Relaxed structures from a DFT study of Zr on Hf's site in HfO2 (Pca21)

They can include metastable forms and reference structures, such as a clean host or a free molecule. Learned potentials proposed many of the starting structures, and made any amorphous part.

A periodic cell (Hf31O64Zr), relaxed in r2SCAN:
96
Lattice="10.4923 0 0 5.2462 -10.0601 0 5.2462 0 -10.1175" pbc="T T T"
Zr 10.66 -8.882 -10.113
Hf 15.913 -8.885 -10.108
Hf 13.292 -6.204 -10.108
Hf 18.53 -6.201 -10.109
Hf 10.663 -3.857 -10.11
Hf 15.911 -3.854 -10.107
Hf 8.046 -1.176 -10.107
Hf 13.286 -1.18 -10.105
O 14.537 -9.875 -8.848
O 19.772 -9.886 -8.837
O 11.909 -5.22 -8.848
O 17.156 -5.217 -8.846
O 9.285 -4.843 -8.848
O 14.534 -4.846 -8.848
O 6.672 -0.196 -8.838
O 11.91 -0.189 -8.848
O 11.205 -7.885 -8.284
O 16.446 -7.886 -8.303
O 8.579 -7.21 -8.311
O 13.823 -7.208 -8.305
O 5.951 -2.858 -8.303
O 11.197 -2.859 -8.305
O 8.576 -2.178 -8.303
O 13.821 -2.184 -8.304
Hf 12.945 -8.888 -7.574
Hf 18.188 -8.888 -7.578
Hf 10.317 -6.204 -7.578
Hf 15.566 -6.207 -7.578
Hf 7.695 -3.856 -7.578
Hf 12.94 -3.859 -7.577
Hf 5.073 -1.178 -7.575
Hf 10.32 -1.176 -7.58
O 9.073 -9.875 -6.314
O 14.321 -9.877 -6.317
O 6.451 -5.219 -6.317
O 11.696 -5.222 -6.316
O 9.074 -4.843 -6.318
O 14.319 -4.845 -6.319
O 6.45 -0.19 -6.314
O 11.697 -0.189 -6.318
O 7.164 -7.887 -5.774
O 12.414 -7.892 -5.765
O 9.787 -7.206 -5.777
O 15.033 -7.205 -5.775
O 7.162 -2.857 -5.775
O 12.408 -2.858 -5.775
O 4.539 -2.177 -5.775
O 9.787 -2.176 -5.775
Hf 5.419 -3.857 -5.051
Hf 10.664 -8.886 -5.05
Hf 15.911 -8.887 -5.048
Hf 8.045 -6.207 -5.05
Hf 13.288 -6.207 -5.047
Hf 10.665 -3.858 -5.048
Hf 8.042 -1.177 -5.049
Hf 13.287 -1.178 -5.049
O 9.286 -9.874 -3.787
O 14.533 -9.874 -3.789
O 6.666 -5.219 -3.79
O 11.912 -5.218 -3.787
O 9.288 -4.847 -3.788
O 14.534 -4.845 -3.791
O 6.662 -0.19 -3.788
O 11.909 -0.188 -3.792
O 5.951 -7.888 -3.243
O 11.197 -7.887 -3.245
O 8.577 -7.207 -3.25
O 13.822 -7.206 -3.243
O 5.95 -2.859 -3.246
O 11.196 -2.858 -3.245
O 3.327 -2.175 -3.245
O 8.575 -2.178 -3.248
Hf 7.699 -8.888 -2.523
Hf 12.939 -8.887 -2.523
Hf 5.074 -6.201 -2.526
Hf 10.32 -6.206 -2.518
Hf 7.695 -3.856 -2.521
Hf 12.941 -3.854 -2.517
Hf 5.074 -1.176 -2.52
Hf 10.317 -1.178 -2.521
O 9.076 -9.871 -1.258
O 14.31 -9.884 -1.266
O 6.45 -5.217 -1.261
O 11.695 -5.217 -1.258
O 3.827 -4.84 -1.262
O 9.073 -4.842 -1.26
O 1.215 -0.2 -1.264
O 6.448 -0.188 -1.259
O 7.176 -7.881 -0.726
O 12.415 -7.887 -0.718
O 4.54 -7.187 -0.72
O 9.791 -7.202 -0.716
O 1.918 -2.858 -0.713
O 7.162 -2.858 -0.717
O 4.54 -2.175 -0.718
O 9.786 -2.175 -0.716

A periodic cell (Hf31O64Zr, charge +2), relaxed in r2SCAN:
96
Lattice="10.4923 0 0 5.2462 -10.0601 0 5.2462 0 -10.1175" pbc="T T T"
Hf 15.904 -8.877 -10.108
Hf 13.34 -6.057 -10.081
Hf 10.655 -3.873 -10.104
Hf 15.892 -3.792 -10.098
Hf 8.073 -1.191 -10.113
Hf 13.243 -1.192 -10.09
Hf 18.369 -6.128 -10.028
Zr 10.616 -9.125 -9.946
O 14.547 -9.873 -8.853
O 19.736 -9.976 -8.76
O 11.874 -5.235 -8.847
O 17.11 -5.179 -8.813
O 9.243 -4.848 -8.845
O 14.515 -4.828 -8.84
O 6.69 -0.233 -8.822
O 11.897 -0.169 -8.846
O 8.663 -7.301 -8.488
O 16.477 -7.83 -8.358
O 13.813 -7.207 -8.341
O 5.94 -2.862 -8.272
O 11.181 -2.864 -8.323
O 8.578 -2.171 -8.308
O 13.799 -2.215 -8.286
O 11.203 -7.941 -8.248
Hf 18.179 -8.894 -7.575
Hf 10.313 -6.221 -7.586
Hf 15.539 -6.208 -7.551
Hf 10.313 -1.184 -7.571
Hf 12.954 -8.874 -7.548
Hf 12.905 -3.859 -7.55
Hf 7.702 -3.826 -7.546
Hf 5.055 -1.238 -7.492
O 9.053 -9.882 -6.288
O 14.319 -9.883 -6.312
O 6.443 -5.216 -6.319
O 11.676 -5.237 -6.301
O 9.066 -4.866 -6.321
O 14.3 -4.851 -6.31
O 6.447 -0.189 -6.304
O 11.691 -0.19 -6.323
O 7.145 -7.869 -5.846
O 9.757 -7.229 -5.821
O 15.011 -7.208 -5.785
O 12.382 -2.864 -5.772
O 7.153 -2.84 -5.767
O 9.769 -2.189 -5.772
O 12.416 -7.891 -5.748
O 4.512 -2.184 -5.739
Hf 10.659 -8.886 -5.057
Hf 15.902 -8.887 -5.068
Hf 8.039 -6.224 -5.065
Hf 5.417 -3.854 -5.064
Hf 13.274 -6.206 -5.023
Hf 10.651 -3.861 -5.035
Hf 8.038 -1.16 -5.036
Hf 13.261 -1.193 -5.045
O 9.268 -9.872 -3.785
O 14.534 -9.857 -3.776
O 6.666 -5.194 -3.821
O 11.91 -5.216 -3.761
O 9.273 -4.847 -3.787
O 14.524 -4.799 -3.791
O 6.646 -0.185 -3.784
O 11.892 -0.197 -3.802
O 6.031 -7.855 -3.356
O 11.206 -7.863 -3.258
O 8.584 -7.218 -3.269
O 5.955 -2.844 -3.258
O 13.895 -7.209 -3.212
O 11.203 -2.858 -3.218
O 3.306 -2.168 -3.223
O 8.585 -2.145 -3.225
Hf 5.167 -6.151 -2.654
Hf 7.71 -8.933 -2.611
Hf 12.935 -8.873 -2.536
Hf 10.302 -6.199 -2.529
Hf 12.943 -3.864 -2.498
Hf 7.696 -3.823 -2.534
Hf 5.071 -1.179 -2.529
Hf 10.315 -1.165 -2.519
O 6.486 -5.147 -1.301
O 9.097 -4.77 -1.255
O 1.242 -0.175 -1.258
O 6.427 -0.169 -1.252
O 9.046 -9.842 -1.25
O 14.298 -9.833 -1.217
O 11.643 -5.203 -1.23
O 3.845 -5.087 -1.243
O 5.436 -7.348 -0.862
O 6.907 -7.699 -0.78
O 4.522 -2.221 -0.753
O 12.447 -7.836 -0.748
O 9.661 -7.23 -0.744
O 1.941 -2.893 -0.682
O 7.158 -2.848 -0.711
O 9.808 -2.098 -0.678

A periodic cell (Hf31O64Zr, charge -2), relaxed in r2SCAN:
96
Lattice="10.4923 0 0 5.2462 -10.0601 0 5.2462 0 -10.1175" pbc="T T T"
Hf 15.887 -8.877 -10.088
Hf 13.268 -6.18 -10.113
Hf 15.929 -3.887 -10.11
Hf 13.254 -1.203 -10.093
Hf 8.007 -1.148 -10.097
Zr 10.587 -8.637 -9.969
Hf 18.723 -6.252 -10.036
O 11.931 -5.152 -8.857
O 17.152 -5.242 -8.869
O 14.528 -4.838 -8.867
O 14.51 -9.863 -8.829
O 19.724 -9.869 -8.817
O 9.188 -4.679 -8.802
O 6.641 -0.187 -8.813
O 11.874 -0.208 -8.828
O 16.406 -7.923 -8.258
O 13.794 -7.192 -8.303
O 5.939 -2.858 -8.291
O 11.192 -2.84 -8.298
O 13.826 -2.162 -8.281
O 8.536 -2.12 -8.26
O 8.518 -7.226 -8.219
O 11.209 -7.958 -8.085
Hf 10.3 -6.192 -7.69
Hf 18.162 -8.927 -7.551
Hf 15.581 -6.196 -7.613
Hf 7.679 -3.846 -7.576
Hf 12.943 -3.829 -7.576
Hf 10.298 -1.185 -7.571
Hf 5.083 -1.138 -7.583
Hf 12.955 -8.905 -7.543
O 11.702 -5.203 -6.36
O 14.35 -4.813 -6.355
O 9.081 -9.874 -6.291
O 14.329 -9.872 -6.276
O 6.458 -5.21 -6.339
O 9.077 -4.85 -6.317
O 6.462 -0.206 -6.267
O 11.693 -0.201 -6.3
O 7.168 -7.897 -5.763
O 15.047 -7.188 -5.819
O 12.419 -2.852 -5.758
O 4.545 -2.164 -5.771
O 9.791 -2.178 -5.762
O 12.434 -7.898 -5.744
O 9.801 -7.206 -5.734
O 7.174 -2.844 -5.742
Hf 8.072 -6.227 -5.058
Hf 13.271 -6.173 -5.134
Hf 10.661 -3.867 -5.061
Hf 5.435 -3.839 -5.07
Hf 10.704 -8.865 -5.004
Hf 15.908 -8.878 -5.049
Hf 8.047 -1.155 -4.988
Hf 13.303 -1.17 -5.022
O 9.316 -9.873 -3.761
O 6.669 -5.195 -3.826
O 11.912 -5.204 -3.822
O 9.293 -4.845 -3.789
O 14.52 -4.806 -3.826
O 11.938 -0.17 -3.782
O 14.595 -9.871 -3.748
O 6.724 -0.144 -3.727
O 13.803 -7.18 -3.44
O 5.988 -7.85 -3.31
O 11.221 -7.871 -3.185
O 8.579 -7.202 -3.228
O 5.952 -2.838 -3.248
O 11.208 -2.849 -3.241
O 3.335 -2.165 -3.225
O 8.59 -2.197 -3.235
Hf 5.039 -6.202 -2.622
Hf 7.673 -8.887 -2.5
Hf 10.326 -6.195 -2.51
Hf 7.692 -3.863 -2.534
Hf 12.932 -3.855 -2.52
Hf 5.098 -1.157 -2.482
Hf 10.33 -1.163 -2.454
Hf 13.048 -8.755 -2.395
O 14.242 -10.013 -1.251
O 6.439 -5.256 -1.304
O 11.696 -5.187 -1.302
O 3.877 -4.871 -1.274
O 9.06 -4.84 -1.267
O 1.214 -0.169 -1.254
O 9.06 -9.854 -1.238
O 14.711 -7.507 -1.223
O 6.417 -0.168 -1.215
O 7.121 -7.844 -0.712
O 9.76 -7.188 -0.702
O 1.921 -2.852 -0.711
O 7.136 -2.878 -0.73
O 4.523 -2.178 -0.697
O 9.78 -2.218 -0.685
O 12.355 -7.868 -0.619
Hf 5.392 -3.914 -0.001

A periodic cell (Hf31O64Zr, charge -4), relaxed in r2SCAN:
96
Lattice="10.4923 0 0 5.2462 -10.0601 0 5.2462 0 -10.1175" pbc="T T T"
Hf 15.905 -3.889 -10.115
Hf 13.254 -1.214 -10.086
Hf 7.995 -1.132 -10.108
Zr 10.396 -8.614 -9.864
Hf 18.761 -6.501 -9.831
O 11.901 -5.177 -8.882
O 17.123 -5.235 -8.905
O 14.51 -4.86 -8.878
O 11.871 -0.207 -8.864
O 19.759 -10.02 -8.75
O 14.521 -9.857 -8.844
O 9.23 -4.717 -8.822
O 6.661 -0.212 -8.798
O 16.458 -7.884 -8.333
O 13.779 -7.201 -8.305
O 5.959 -2.884 -8.279
O 11.198 -2.841 -8.318
O 13.846 -2.227 -8.294
O 8.562 -2.136 -8.257
O 11.151 -7.995 -7.975
O 8.347 -6.851 -7.663
Hf 12.955 -8.919 -7.558
Hf 18.277 -8.838 -7.631
Hf 10.293 -6.196 -7.597
Hf 15.597 -6.186 -7.643
Hf 7.712 -3.888 -7.617
Hf 12.934 -3.855 -7.6
Hf 10.329 -1.167 -7.587
Hf 5.128 -1.191 -7.55
O 6.47 -5.197 -6.36
O 11.746 -5.195 -6.354
O 14.373 -4.802 -6.37
O 14.355 -9.863 -6.302
O 9.134 -9.838 -6.282
O 9.142 -4.735 -6.279
O 6.509 -0.228 -6.269
O 11.735 -0.192 -6.344
O 15.082 -7.181 -5.85
O 7.186 -2.843 -5.758
O 12.436 -2.837 -5.784
O 7.182 -7.943 -5.691
O 12.477 -7.915 -5.742
O 4.557 -2.158 -5.744
O 9.832 -2.134 -5.746
O 9.888 -7.141 -5.607
Hf 13.294 -6.173 -5.15
Hf 15.939 -8.878 -5.069
Hf 8.091 -6.235 -5.14
Hf 5.454 -3.847 -5.076
Hf 10.725 -8.879 -5.023
Hf 10.688 -3.848 -5.041
Hf 8.075 -1.163 -5.006
Hf 13.306 -1.141 -5.04
O 6.693 -5.202 -3.859
O 9.327 -9.884 -3.772
O 14.602 -9.884 -3.762
O 11.948 -5.198 -3.841
O 9.312 -4.846 -3.775
O 14.534 -4.807 -3.834
O 11.942 -0.152 -3.809
O 6.732 -0.153 -3.744
O 13.808 -7.193 -3.474
O 5.953 -7.864 -3.293
O 5.949 -2.846 -3.254
O 11.219 -2.818 -3.253
O 11.207 -7.889 -3.241
O 8.54 -7.203 -3.229
O 3.324 -2.167 -3.222
O 8.584 -2.209 -3.248
Hf 5.006 -6.203 -2.605
Hf 7.633 -8.868 -2.475
Hf 10.301 -6.234 -2.521
Hf 7.694 -3.881 -2.55
Hf 12.931 -3.875 -2.474
Hf 5.085 -1.16 -2.505
Hf 10.336 -1.158 -2.459
Hf 13.031 -8.74 -2.428
O 11.529 -5.056 -1.399
O 6.392 -5.246 -1.314
O 3.836 -4.912 -1.256
O 8.978 -4.868 -1.262
O 1.274 -0.274 -1.297
O 14.224 -9.997 -1.24
O 9.075 -9.845 -1.247
O 14.709 -7.473 -1.23
O 6.425 -0.174 -1.238
O 12.218 -7.749 -0.838
O 7.041 -7.85 -0.706
O 9.697 -7.214 -0.716
O 1.938 -2.868 -0.664
O 7.127 -2.875 -0.738
O 4.521 -2.176 -0.717
O 9.771 -2.223 -0.713
Hf 10.673 -8.88 -0.005
Hf 7.979 -6.215 -0.015
Hf 5.36 -3.904 -0.026

A periodic cell (Hf31O64Zr, charge -3, atomic moments summing to 0.7 μB), relaxed in r2SCAN:
96
Lattice="10.4923 0 0 5.2462 -10.0601 0 5.2462 0 -10.1175" pbc="T T T"
Hf 15.888 -8.883 -10.104
Hf 15.927 -3.897 -10.116
Hf 13.251 -1.204 -10.089
Hf 7.99 -1.138 -10.106
Hf 18.836 -6.409 -9.956
Zr 10.502 -8.606 -9.934
O 11.924 -5.16 -8.879
O 17.146 -5.248 -8.898
O 14.523 -4.844 -8.877
O 14.502 -9.865 -8.835
O 19.7 -9.897 -8.763
O 9.227 -4.712 -8.813
O 6.636 -0.205 -8.803
O 11.864 -0.21 -8.841
O 16.411 -7.927 -8.274
O 13.784 -7.195 -8.308
O 5.945 -2.868 -8.281
O 11.196 -2.839 -8.309
O 13.834 -2.18 -8.286
O 8.547 -2.137 -8.266
O 11.182 -7.971 -8.03
O 8.424 -7.059 -7.903
Hf 10.3 -6.201 -7.629
Hf 15.595 -6.193 -7.639
Hf 7.691 -3.878 -7.612
Hf 12.944 -3.839 -7.595
Hf 10.299 -1.183 -7.581
Hf 5.091 -1.15 -7.573
Hf 12.947 -8.91 -7.55
Hf 18.172 -8.913 -7.544
O 6.473 -5.215 -6.356
O 11.73 -5.192 -6.367
O 14.368 -4.802 -6.372
O 9.094 -9.859 -6.269
O 14.331 -9.87 -6.284
O 9.105 -4.801 -6.301
O 6.473 -0.212 -6.266
O 11.703 -0.191 -6.321
O 15.067 -7.179 -5.837
O 7.183 -2.846 -5.756
O 12.426 -2.842 -5.776
O 4.552 -2.158 -5.758
O 9.809 -2.155 -5.755
O 7.174 -7.93 -5.712
O 12.451 -7.905 -5.741
O 9.852 -7.167 -5.637
Hf 13.284 -6.17 -5.153
Hf 8.081 -6.23 -5.092
Hf 10.672 -3.858 -5.06
Hf 5.448 -3.839 -5.087
Hf 10.72 -8.871 -4.993
Hf 15.909 -8.871 -5.05
Hf 8.052 -1.162 -4.996
Hf 13.305 -1.169 -5.015
O 6.679 -5.193 -3.85
O 9.321 -9.874 -3.756
O 11.921 -5.203 -3.847
O 9.291 -4.832 -3.789
O 14.518 -4.79 -3.838
O 11.933 -0.161 -3.801
O 14.594 -9.871 -3.744
O 6.73 -0.145 -3.733
O 13.801 -7.179 -3.474
O 5.978 -7.848 -3.315
O 5.949 -2.838 -3.258
O 11.213 -2.834 -3.253
O 11.225 -7.879 -3.173
O 8.557 -7.197 -3.227
O 3.324 -2.166 -3.216
O 8.585 -2.196 -3.24
Hf 5.032 -6.184 -2.639
Hf 7.652 -8.878 -2.493
Hf 10.306 -6.2 -2.53
Hf 7.691 -3.867 -2.544
Hf 12.923 -3.874 -2.498
Hf 5.092 -1.159 -2.49
Hf 10.334 -1.164 -2.452
Hf 13.059 -8.74 -2.403
O 11.595 -5.116 -1.373
O 14.74 -7.494 -1.296
O 6.417 -5.24 -1.319
O 3.859 -4.907 -1.26
O 9.016 -4.852 -1.272
O 1.249 -0.226 -1.283
O 14.237 -10.006 -1.237
O 9.066 -9.848 -1.239
O 6.417 -0.181 -1.225
O 7.099 -7.836 -0.728
O 9.755 -7.192 -0.707
O 1.932 -2.862 -0.691
O 7.133 -2.872 -0.735
O 4.521 -2.178 -0.706
O 9.778 -2.221 -0.692
O 12.342 -7.878 -0.644
Hf 8.005 -6.195 -0.012
Hf 5.384 -3.9 -0.017

A periodic cell (Hf31O64Zr, charge -1, atomic moments summing to 0.7 μB), relaxed in r2SCAN:
96
Lattice="10.4923 0 0 5.2462 -10.0601 0 5.2462 0 -10.1175" pbc="T T T"
Hf 13.289 -6.198 -10.111
Hf 18.542 -6.202 -10.116
Hf 10.658 -3.862 -10.109
Hf 15.917 -3.86 -10.104
Hf 8.046 -1.175 -10.102
Hf 13.283 -1.182 -10.102
O 14.527 -9.877 -8.85
O 11.886 -0.201 -8.851
O 19.735 -9.904 -8.84
O 11.906 -5.219 -8.847
O 17.152 -5.225 -8.843
O 9.281 -4.844 -8.848
O 14.529 -4.846 -8.849
O 6.67 -0.214 -8.81
O 11.225 -7.867 -8.271
O 16.444 -7.893 -8.307
O 8.579 -7.21 -8.313
O 13.832 -7.209 -8.312
O 5.945 -2.865 -8.288
O 11.198 -2.862 -8.3
O 8.582 -2.187 -8.284
O 13.82 -2.191 -8.294
Hf 12.929 -8.878 -7.577
Hf 18.195 -8.899 -7.6
Hf 10.318 -6.214 -7.579
Hf 15.569 -6.206 -7.588
Hf 7.694 -3.863 -7.577
Hf 12.938 -3.862 -7.575
Hf 5.072 -1.164 -7.581
Hf 10.315 -1.176 -7.582
O 9.07 -9.874 -6.315
O 14.32 -9.878 -6.325
O 6.445 -5.221 -6.312
O 11.696 -5.217 -6.313
O 9.069 -4.844 -6.312
O 14.32 -4.842 -6.321
O 6.445 -0.189 -6.298
O 11.702 -0.195 -6.322
O 7.167 -7.887 -5.805
O 12.411 -7.891 -5.754
O 9.787 -7.202 -5.769
O 15.018 -7.204 -5.797
O 7.162 -2.855 -5.772
O 12.409 -2.858 -5.765
O 4.535 -2.17 -5.767
O 9.788 -2.171 -5.768
Hf 15.915 -8.874 -5.066
Hf 10.655 -8.888 -5.042
Hf 8.034 -6.215 -5.04
Hf 13.285 -6.2 -5.049
Hf 10.661 -3.854 -5.043
Hf 5.42 -3.849 -5.048
Hf 8.04 -1.168 -5.048
Hf 13.282 -1.167 -5.042
O 9.282 -9.882 -3.791
O 14.53 -9.857 -3.801
O 6.672 -5.19 -3.791
O 11.907 -5.214 -3.787
O 9.288 -4.846 -3.789
O 14.534 -4.842 -3.796
O 6.665 -0.185 -3.782
O 11.89 -0.172 -3.793
O 5.965 -7.824 -3.331
O 8.582 -7.214 -3.256
O 8.582 -2.172 -3.252
O 11.199 -7.891 -3.239
O 13.817 -7.198 -3.249
O 11.196 -2.851 -3.238
O 5.953 -2.846 -3.244
O 3.324 -2.172 -3.236
Hf 7.652 -8.877 -2.487
Hf 12.951 -8.886 -2.518
Hf 5.074 -6.197 -2.519
Hf 10.319 -6.209 -2.52
Hf 7.702 -3.846 -2.52
Hf 12.936 -3.849 -2.51
Hf 5.071 -1.163 -2.517
Hf 10.327 -1.143 -2.51
O 9.098 -9.864 -1.261
O 14.288 -9.926 -1.282
O 6.457 -5.211 -1.262
O 11.702 -5.231 -1.263
O 3.836 -4.817 -1.266
O 9.082 -4.841 -1.266
O 6.45 -0.191 -1.259
O 1.297 -0.334 -1.236
O 7.208 -7.869 -0.737
O 12.412 -7.897 -0.709
O 4.52 -7.155 -0.736
O 9.801 -7.194 -0.715
O 1.934 -2.903 -0.681
O 7.159 -2.863 -0.715
O 4.545 -2.172 -0.711
O 9.784 -2.191 -0.71
Zr 5.431 -8.906 -0.034
Hf 10.658 -8.89 0

A periodic cell (Hf31O64Zr, charge +2), relaxed in r2SCAN:
96
Lattice="10.4923 0 0 5.2462 -10.0601 0 5.2462 0 -10.1175" pbc="T T T"
Hf 15.958 -9.017 -10.067
Hf 18.521 -6.192 -10.098
Hf 10.617 -3.828 -10.078
Hf 15.94 -3.824 -10.101
Hf 13.266 -1.222 -10.084
Hf 8.033 -1.146 -10.09
Zr 10.508 -8.936 -10.018
Hf 13.255 -5.93 -9.94
O 19.731 -9.909 -8.797
O 14.5 -9.845 -8.834
O 17.162 -5.204 -8.84
O 11.874 -5.111 -8.763
O 9.268 -4.848 -8.835
O 14.546 -4.781 -8.822
O 6.639 -0.171 -8.824
O 11.887 -0.185 -8.831
O 11.28 -7.784 -8.425
O 8.609 -7.251 -8.354
O 16.434 -7.87 -8.323
O 13.822 -7.127 -8.262
O 5.956 -2.847 -8.297
O 11.176 -2.809 -8.273
O 8.563 -2.157 -8.308
O 13.811 -2.157 -8.258
Hf 12.944 -8.849 -7.569
Hf 10.313 -6.173 -7.56
Hf 7.69 -3.833 -7.558
Hf 18.162 -8.868 -7.539
Hf 15.572 -6.198 -7.542
Hf 12.922 -3.782 -7.485
Hf 5.087 -1.189 -7.531
Hf 10.283 -1.159 -7.537
O 9.064 -9.861 -6.306
O 14.303 -9.842 -6.291
O 6.448 -5.194 -6.303
O 11.678 -5.19 -6.279
O 9.067 -4.825 -6.311
O 14.315 -4.827 -6.297
O 11.677 -0.163 -6.302
O 6.442 -0.147 -6.305
O 7.141 -7.866 -5.773
O 12.384 -7.849 -5.795
O 9.766 -7.202 -5.831
O 7.144 -2.826 -5.76
O 4.528 -2.172 -5.753
O 9.762 -2.152 -5.758
O 15.032 -7.187 -5.746
O 12.383 -2.832 -5.728
Hf 10.659 -8.853 -5.054
Hf 8.029 -6.186 -5.056
Hf 15.894 -8.871 -5.013
Hf 13.28 -6.189 -5.042
Hf 5.413 -3.855 -5.028
Hf 10.638 -3.822 -5.034
Hf 8.029 -1.154 -5.025
Hf 13.284 -1.16 -5.048
O 9.288 -9.878 -3.805
O 14.534 -9.858 -3.751
O 6.662 -5.215 -3.766
O 11.887 -5.204 -3.772
O 9.268 -4.816 -3.79
O 14.515 -4.831 -3.776
O 6.65 -0.168 -3.773
O 11.902 -0.206 -3.783
O 11.203 -7.858 -3.252
O 8.65 -7.217 -3.344
O 6.027 -7.867 -3.194
O 13.837 -7.208 -3.243
O 5.962 -2.871 -3.21
O 11.18 -2.844 -3.212
O 3.333 -2.17 -3.242
O 8.579 -2.156 -3.206
Hf 7.796 -8.926 -2.643
Hf 10.333 -6.14 -2.602
Hf 12.924 -8.874 -2.518
Hf 5.075 -6.193 -2.524
Hf 7.694 -3.85 -2.509
Hf 12.943 -3.837 -2.516
Hf 5.074 -1.19 -2.518
Hf 10.323 -1.147 -2.49
O 9.107 -9.925 -1.288
O 6.478 -10.018 -1.243
O 14.259 -9.881 -1.226
O 6.45 -5.253 -1.194
O 11.667 -5.231 -1.242
O 3.81 -4.84 -1.244
O 9.106 -4.847 -1.247
O 6.47 -0.24 -1.241
O 8.035 -7.716 -0.835
O 9.507 -7.377 -0.759
O 12.278 -7.843 -0.729
O 4.574 -7.214 -0.737
O 7.18 -2.917 -0.666
O 1.9 -2.802 -0.736
O 4.537 -2.167 -0.695
O 9.805 -2.125 -0.676

A periodic cell (Hf31O64Zr, charge -2), relaxed in r2SCAN:
96
Lattice="10.4923 0 0 5.2462 -10.0601 0 5.2462 0 -10.1175" pbc="T T T"
Hf 15.898 -8.896 -10.108
Hf 13.279 -6.26 -10.079
Hf 18.542 -6.216 -10.096
Hf 10.626 -3.817 -10.099
Hf 15.917 -3.85 -10.079
Hf 8.008 -1.061 -10.088
Hf 13.301 -1.147 -10.105
Zr 10.873 -8.866 -9.993
O 11.894 -0.205 -8.856
O 14.561 -9.929 -8.847
O 19.736 -9.884 -8.836
O 11.889 -5.246 -8.841
O 17.148 -5.245 -8.833
O 9.27 -4.836 -8.833
O 14.513 -4.84 -8.839
O 6.552 -0.449 -8.719
O 16.438 -7.908 -8.292
O 8.562 -7.188 -8.274
O 13.843 -7.172 -8.27
O 11.202 -2.885 -8.282
O 8.584 -2.205 -8.286
O 13.808 -2.2 -8.295
O 11.162 -7.886 -8.164
O 5.902 -2.949 -8.235
Hf 12.91 -8.924 -7.695
Hf 18.208 -8.905 -7.605
Hf 10.309 -6.175 -7.551
Hf 15.565 -6.205 -7.574
Hf 7.681 -3.852 -7.567
Hf 12.949 -3.892 -7.574
Hf 5.041 -1.196 -7.552
Hf 10.321 -1.203 -7.573
O 14.336 -9.894 -6.351
O 9.085 -9.878 -6.314
O 6.456 -5.236 -6.288
O 11.703 -5.215 -6.297
O 9.076 -4.837 -6.302
O 14.329 -4.844 -6.29
O 6.457 -0.191 -6.278
O 11.728 -0.216 -6.342
O 7.181 -7.904 -5.797
O 9.793 -7.192 -5.759
O 15.041 -7.209 -5.783
O 7.172 -2.865 -5.751
O 12.416 -2.864 -5.766
O 9.797 -2.181 -5.755
O 12.428 -7.879 -5.735
O 4.541 -2.194 -5.726
Hf 10.7 -8.867 -5.053
Hf 15.902 -8.91 -5.114
Hf 8.044 -6.212 -5.05
Hf 8.039 -1.159 -5.06
Hf 13.317 -6.227 -5.01
Hf 5.427 -3.88 -5.009
Hf 10.68 -3.855 -5.023
Hf 13.3 -1.184 -5.049
O 9.297 -9.886 -3.811
O 14.539 -9.875 -3.818
O 6.717 -5.213 -3.757
O 11.938 -5.209 -3.764
O 9.314 -4.843 -3.774
O 6.677 -0.183 -3.769
O 11.899 -0.204 -3.817
O 14.59 -4.879 -3.744
O 5.94 -7.892 -3.386
O 8.622 -7.223 -3.304
O 11.208 -7.883 -3.224
O 13.839 -7.21 -3.2
O 11.201 -2.856 -3.226
O 5.959 -2.837 -3.234
O 3.326 -2.179 -3.233
O 8.584 -2.171 -3.246
Hf 7.683 -8.869 -2.588
Hf 12.962 -8.896 -2.504
Hf 10.32 -6.201 -2.511
Hf 7.697 -3.839 -2.487
Hf 12.953 -3.847 -2.473
Hf 5.068 -1.159 -2.518
Hf 10.318 -1.157 -2.513
Hf 5.15 -6.285 -2.428
O 14.298 -9.934 -1.307
O 9.087 -9.8 -1.29
O 1.265 -0.188 -1.287
O 6.438 -0.179 -1.254
O 11.685 -5.219 -1.24
O 6.403 -5.09 -1.248
O 9.05 -4.869 -1.246
O 3.807 -4.835 -1.227
O 7.023 -7.595 -1.106
O 12.4 -7.896 -0.697
O 4.53 -7.184 -0.664
O 9.77 -7.208 -0.701
O 1.904 -2.843 -0.684
O 7.152 -2.814 -0.697
O 9.787 -2.19 -0.711
O 4.517 -2.137 -0.721
